Cs2MgCdP2 (P-4m2)

The starting structure is a calculated one from the Open Quantum Materials Database.

We optimised the atoms and lattice with plane-wave r2SCAN in VASP, keeping the symmetry. We then ran the hybrid HSE06 (VASP) on the result. For comparison we relaxed it with PBEsol (VASP) and the machine-learned potential PET-OMat-S.

Computing times, on virtual CPUs of a shared Intel Xeon server
Method | k-points | One run
r2SCAN (VASP) | 9×9×5 | not given
r2SCAN (GPAW) | 9×9×5 | 4.5 min on 4 CPUs
PBEsol (VASP) | 9×9×5 | not given
rSCAN (GPAW) | 9×9×5 | 5.5 min on 4 CPUs
HLE17 (VASP) | 9×9×5 | not given
N12-SX (VASP) | 5×5×3 | not given
HSE06 (VASP) | 5×5×3 | not given
PET-OMat-S | n/a | under 1 s on 1 CPU
One run is the wall time to compute the 6-atom cell from scratch, at fixed geometry with those k-points, plus any analysis of its bands, orbitals and charges, which differs between methods.

The formation energy's elemental references include orthorhombic P.

The crystal is tetragonal (P-4m2). Its primitive cell in POSCAR format:
Cs2MgCdP2
1.0
4.5213 0 0
0 4.5213 0
0 0 8.6858
Mg P Cd Cs
1 2 1 2
Direct
0 0 0
0 0.5 0.8327
0.5 0 0.1673
0.5 0.5 0
0 0.5 0.352
0.5 0 0.648

Property | Method and value
Band gap (eV) | r2SCAN gives 1.20, HSE06 gives 1.55, PBEsol gives 0.83
Formation energy (eV/atom) | r2SCAN gives −0.626, PBEsol gives −0.519, PET-OMat-S gives −0.496
Volume per atom (Å³) | r2SCAN gives 29.59, PBEsol gives 28.40, PET-OMat-S gives 30.51
Bulk modulus (GPa) | PET-OMat-S gives 22
Harmonic-mean electron mass (m_e) | r2SCAN gives 0.292, PBEsol gives 0.267

In r2SCAN the gap is nearly direct; the valence edge is mainly P p.

At 0 K, PET-OMat-S finds no imaginary vibration in a supercell of 48 atoms.